Relaxed structures: La2Cu2In

In La2Cu2In, every In atom was replaced by Mg or Ag. Each began in the structure of La2Cu2In, and the atoms and the lattice relaxed within its symmetry.

La2Cu2In (P4/mbm), relaxed in r2SCAN (VASP):
{"group": "P4/mbm", "cell": {"a": 7.898, "c": 3.894}, "sites": [["Cu", "4g", 0.1147, 0.6147, 0], ["In", "2a", 0, 0, 0], ["La", "4h", 0.1797, 0.3203, 0.5]]}

La2Cu2In (P4/mbm), relaxed in PBE+D3 (CP2K):
{"group": "P4/mbm", "cell": {"a": 7.828, "c": 3.875}, "sites": [["Cu", "4g", 0.1165, 0.6165, 0], ["In", "2a", 0, 0, 0], ["La", "4h", 0.1799, 0.3201, 0.5]]}

La2Cu2Mg (P4/mbm), relaxed in PBE (VASP):
{"group": "P4/mbm", "cell": {"a": 7.93, "c": 3.955}, "sites": [["Cu", "4g", 0.1211, 0.6211, 0], ["La", "4h", 0.1712, 0.3288, 0.5], ["Mg", "2a", 0, 0, 0]]}

La2Cu2Mg (P4/mbm), relaxed in r2SCAN (VASP):
{"group": "P4/mbm", "cell": {"a": 7.953, "c": 3.9}, "sites": [["Cu", "4g", 0.1201, 0.6201, 0], ["La", "4h", 0.1704, 0.3296, 0.5], ["Mg", "2a", 0, 0, 0]]}

La2Cu2Mg (P4/mbm), relaxed in PBE+D3 (CP2K):
{"group": "P4/mbm", "cell": {"a": 7.9, "c": 3.883}, "sites": [["Cu", "4g", 0.1209, 0.6209, 0], ["La", "4h", 0.1724, 0.3276, 0.5], ["Mg", "2a", 0, 0, 0]]}

La2Cu2Ag (P4/mbm), relaxed in r2SCAN (VASP):
{"group": "P4/mbm", "cell": {"a": 7.714, "c": 3.923}, "sites": [["Ag", "2a", 0, 0, 0], ["Cu", "4g", 0.1143, 0.6143, 0], ["La", "4h", 0.181, 0.319, 0.5]]}

La2Cu2Ag (P4/mbm), relaxed in PBE+D3 (CP2K):
{"group": "P4/mbm", "cell": {"a": 7.745, "c": 3.874}, "sites": [["Ag", "2a", 0, 0, 0], ["Cu", "4g", 0.1153, 0.6153, 0], ["La", "4h", 0.1793, 0.3207, 0.5]]}

La2Cu2Ag (P4/mbm), held on the lattice of La2Cu2In, relaxed in PBE (VASP):
{"group": "P4/mbm", "cell": {"a": 7.916, "c": 3.927}, "sites": [["Ag", "2a", 0, 0, 0], ["Cu", "4g", 0.1142, 0.6142, 0], ["La", "4h", 0.1797, 0.3203, 0.5]]}

La2Cu2Ag (P4/mbm), held on the lattice of La2Cu2In, relaxed in PBE+D3 (CP2K):
{"group": "P4/mbm", "cell": {"a": 7.827, "c": 3.875}, "sites": [["Ag", "2a", 0, 0, 0], ["Cu", "4g", 0.1146, 0.6146, 0], ["La", "4h", 0.1794, 0.3206, 0.5]]}
